Relaxed structures: ScNbGe

Films of ScNbGe with (001) faces were cut to different thicknesses. Each has the bulk's composition, and bare surfaces. Indices refer to the conventional cell of the ordered crystal (P4/nmm). The in-plane lattice was held at the bulk's, and all atoms relaxed.

ScNbGe (P4/nmm), relaxed in PBEsol (our DFT code):
{"group": "P4/nmm", "origin": 2, "cell": {"a": 3.875, "c": 7.378}, "sites": [["Ge", "2c", 0.25, 0.25, 0.2661], ["Nb", "2a", 0.25, 0.75, 0], ["Sc", "2c", 0.25, 0.25, 0.6473]]}

ScNbGe (P4/nmm), relaxed in r2SCAN+SOC (our DFT code):
{"group": "P4/nmm", "origin": 2, "cell": {"a": 3.922, "c": 7.412}, "sites": [["Ge", "2c", 0.25, 0.25, 0.2658], ["Nb", "2a", 0.25, 0.75, 0], ["Sc", "2c", 0.25, 0.25, 0.6493]]}

ScNbGe (P4/nmm), relaxed in AM05 (SIESTA):
{"group": "P4/nmm", "origin": 2, "cell": {"a": 3.877, "c": 7.399}, "sites": [["Ge", "2c", 0.25, 0.25, 0.2662], ["Nb", "2a", 0.25, 0.75, 0], ["Sc", "2c", 0.25, 0.25, 0.6472]]}

The (001) surface of ScNbGe (P4/nmm), 7.4 Å film, relaxed in r2SCAN (our DFT code):
6
Lattice="3.9231 0 0 0 3.9231 0 0 0 18.2085" pbc="T T F"
Sc 0 1.962 6.625
Ge 1.962 0 7.105
Nb 0 0 9.104
Nb 1.962 1.962 9.104
Ge 0 1.962 11.103
Sc 1.962 0 11.584

The (001) surface of ScNbGe (P4/nmm), 7.4 Å film, relaxed in PBEsol (our DFT code):
6
Lattice="3.8749 0 0 0 3.8749 0 0 0 18.2085" pbc="T T F"
Sc 0 1.937 6.611
Ge 1.937 0 7.118
Nb 0 0 9.104
Nb 1.937 1.937 9.104
Ge 0 1.937 11.091
Sc 1.937 0 11.597

The (001) surface of ScNbGe (P4/nmm), 7.4 Å film, relaxed in r2SCAN+SOC (our DFT code):
6
Lattice="3.9223 0 0 0 3.9223 0 0 0 18.2085" pbc="T T F"
Sc 0 1.961 6.623
Ge 1.961 0 7.106
Nb 0 0 9.104
Nb 1.961 1.961 9.104
Ge 0 1.961 11.103
Sc 1.961 0 11.586

The (001) surface of ScNbGe (P4/nmm), 7.4 Å film, relaxed in AM05 (SIESTA):
6
Lattice="3.8782 0 0 0 3.8782 0 0 0 18.2085" pbc="T T F"
Sc 0 1.939 6.622
Ge 1.939 0 7.099
Nb 0 0 9.104
Nb 1.939 1.939 9.104
Ge 0 1.939 11.109
Sc 1.939 0 11.587

The (001) surface of ScNbGe (P4/nmm), 14.8 Å film, relaxed in r2SCAN (our DFT code):
12
Lattice="3.9231 0 0 0 3.9231 0 0 0 25.5893" pbc="T T F"
Sc 0 1.962 6.607
Ge 1.962 0 7.085
Nb 0 0 9.07
Nb 1.962 1.962 9.07
Ge 0 1.962 11.047
Sc 1.962 0 11.72
Sc 0 1.962 13.869
Ge 1.962 0 14.542
Nb 0 0 16.519
Nb 1.962 1.962 16.519
Ge 0 1.962 18.504
Sc 1.962 0 18.982

The (001) surface of ScNbGe (P4/nmm), 14.8 Å film, relaxed in PBEsol (our DFT code):
12
Lattice="3.8749 0 0 0 3.8749 0 0 0 25.5893" pbc="T T F"
Sc 0 1.937 6.615
Ge 1.937 0 7.107
Nb 0 0 9.082
Nb 1.937 1.937 9.082
Ge 0 1.937 11.054
Sc 1.937 0 11.742
Sc 0 1.937 13.848
Ge 1.937 0 14.536
Nb 0 0 16.507
Nb 1.937 1.937 16.507
Ge 0 1.937 18.482
Sc 1.937 0 18.975

The (001) surface of ScNbGe (P4/nmm), 14.8 Å film, relaxed in r2SCAN+SOC (our DFT code):
12
Lattice="3.9223 0 0 0 3.9223 0 0 0 25.5893" pbc="T T F"
Sc 0 1.961 6.606
Ge 1.961 0 7.084
Nb 0 0 9.07
Nb 1.961 1.961 9.07
Ge 0 1.961 11.046
Sc 1.961 0 11.721
Sc 0 1.961 13.869
Ge 1.961 0 14.543
Nb 0 0 16.52
Nb 1.961 1.961 16.52
Ge 0 1.961 18.505
Sc 1.961 0 18.983

The (001) surface of ScNbGe (P4/nmm), 14.8 Å film, relaxed in AM05 (SIESTA):
12
Lattice="3.8782 0 0 0 3.8782 0 0 0 25.5893" pbc="T T F"
Sc 0 1.939 6.621
Ge 1.939 0 7.083
Nb 0 0 9.078
Nb 1.939 1.939 9.078
Ge 0 1.939 11.052
Sc 1.939 0 11.731
Sc 0 1.939 13.859
Ge 1.939 0 14.538
Nb 0 0 16.511
Nb 1.939 1.939 16.511
Ge 0 1.939 18.506
Sc 1.939 0 18.969

The (001) surface of ScNbGe (P4/nmm), 22.1 Å film, relaxed in r2SCAN (our DFT code):
18
Lattice="3.9231 0 0 0 3.9231 0 0 0 32.9702" pbc="T T F"
Sc 0 1.962 6.595
Ge 1.962 0 7.069
Nb 0 0 9.055
Nb 1.962 1.962 9.055
Ge 0 1.962 11.035
Sc 1.962 0 11.692
Sc 0 1.962 13.867
Ge 1.962 0 14.517
Nb 0 0 16.485
Nb 1.962 1.962 16.485
Ge 0 1.962 18.453
Sc 1.962 0 19.103
Sc 0 1.962 21.278
Ge 1.962 0 21.935
Nb 0 0 23.915
Nb 1.962 1.962 23.915
Ge 0 1.962 25.901
Sc 1.962 0 26.375

The (001) surface of ScNbGe (P4/nmm), 22.1 Å film, relaxed in PBEsol (our DFT code):
18
Lattice="3.8749 0 0 0 3.8749 0 0 0 32.9702" pbc="T T F"
Sc 0 1.937 6.624
Ge 1.937 0 7.112
Nb 0 0 9.086
Nb 1.937 1.937 9.086
Ge 0 1.937 11.061
Sc 1.937 0 11.728
Sc 0 1.937 13.867
Ge 1.937 0 14.524
Nb 0 0 16.485
Nb 1.937 1.937 16.485
Ge 0 1.937 18.446
Sc 1.937 0 19.104
Sc 0 1.937 21.242
Ge 1.937 0 21.91
Nb 0 0 23.884
Nb 1.937 1.937 23.884
Ge 0 1.937 25.859
Sc 1.937 0 26.346

The (001) surface of ScNbGe (P4/nmm), 22.1 Å film, relaxed in r2SCAN+SOC (our DFT code):
18
Lattice="3.9223 0 0 0 3.9223 0 0 0 32.9702" pbc="T T F"
Sc 0 1.961 6.593
Ge 1.961 0 7.067
Nb 0 0 9.053
Nb 1.961 1.961 9.053
Ge 0 1.961 11.034
Sc 1.961 0 11.691
Sc 0 1.961 13.867
Ge 1.961 0 14.517
Nb 0 0 16.485
Nb 1.961 1.961 16.485
Ge 0 1.961 18.454
Sc 1.961 0 19.103
Sc 0 1.961 21.279
Ge 1.961 0 21.937
Nb 0 0 23.917
Nb 1.961 1.961 23.917
Ge 0 1.961 25.903
Sc 1.961 0 26.377

The (001) surface of ScNbGe (P4/nmm), 22.1 Å film, relaxed in AM05 (SIESTA):
18
Lattice="3.8782 0 0 0 3.8782 0 0 0 32.9702" pbc="T T F"
Sc 0 1.939 6.614
Ge 1.939 0 7.076
Nb 0 0 9.071
Nb 1.939 1.939 9.071
Ge 0 1.939 11.048
Sc 1.939 0 11.712
Sc 0 1.939 13.866
Ge 1.939 0 14.518
Nb 0 0 16.485
Nb 1.939 1.939 16.485
Ge 0 1.939 18.453
Sc 1.939 0 19.105
Sc 0 1.939 21.259
Ge 1.939 0 21.922
Nb 0 0 23.899
Nb 1.939 1.939 23.899
Ge 0 1.939 25.895
Sc 1.939 0 26.356
